Crystal record: TaGa2Al3 (P-4m2)

This crystal was built from HfGa2Al3 (P-4m2) by replacing Hf by Ta.

How was it computed?
r2SCAN: meta-GGA DFT (our DFT code), gave the structure
HSE06: hybrid DFT (our DFT code), relaxed for itself
PBEsol: plane-wave DFT (our DFT code), relaxed for itself
SevenNet-0: machine-learned potential, relaxed for itself

Computing times, on virtual CPUs of a shared AMD EPYC server
Method | k-points | One run
r2SCAN (our DFT code) | 9×9×6 | 40 s on 1 CPU
r2SCAN (VASP) | 9×9×6 | not given
PBEsol (our DFT code) | 9×9×6 | 26 s on 1 CPU
r2SCAN+SOC (our DFT code) | 9×9×6 | 88 s on 1 CPU
TM (VASP) | 9×9×6 | not given
HSE06 (our DFT code) | 7×7×5 | 69 s on 2 CPUs
HISS (our DFT code) | 7×7×5 | 63 s on 2 CPUs
SevenNet-0 | n/a | under 1 s on 1 CPU
One run is the wall time to compute the 6-atom cell from scratch, at fixed geometry with those k-points, plus any analysis of its bands, orbitals and charges, which differs between methods.

HSE06 tends to make a metal's bands too wide and its moments too large, so a GGA is often nearer to measurement. The density of states is a broadened average over interpolated bands, and can be 20% or more from the value at the Fermi level itself.

Where are the atoms?
data_TaGa2Al3
_symmetry_space_group_name_H-M 'P-4m2'
_symmetry_Int_Tables_number 115
_cell_length_a 3.889
_cell_length_b 3.889
_cell_length_c 6.648
_cell_angle_alpha 90
_cell_angle_beta 90
_cell_angle_gamma 90
loop_
_atom_site_label
_atom_site_fract_x
_atom_site_fract_y
_atom_site_fract_z
Al1 0.5 0.5 0
Al2 0.5 0 0.3148
Ga1 0 0.5 0.3034
Ta1 0 0 0

What is known of its stability?
At 0 K, r2SCAN finds no imaginary vibration at the zone centre.

What does the calculation predict?
Formation energy (eV/atom): r2SCAN gives −0.125, HSE06 gives −0.137, PBEsol gives −0.123, SevenNet-0 gives −0.181
Volume per atom (Å³): r2SCAN gives 16.76, HSE06 gives 16.92, PBEsol gives 16.63, SevenNet-0 gives 17.00
Bulk modulus (GPa): HSE06 gives 104, PBEsol gives 103, SevenNet-0 gives 89
Density of states at E_F (states/eV per atom): r2SCAN gives 0.44, HSE06 gives 0.37, PBEsol gives 0.45
Highest phonon at Γ (cm⁻¹): r2SCAN gives 325, HSE06 gives 325, PBEsol gives 325, SevenNet-0 gives 304

It has no band gap in r2SCAN. It has none in HSE06 or HISS either.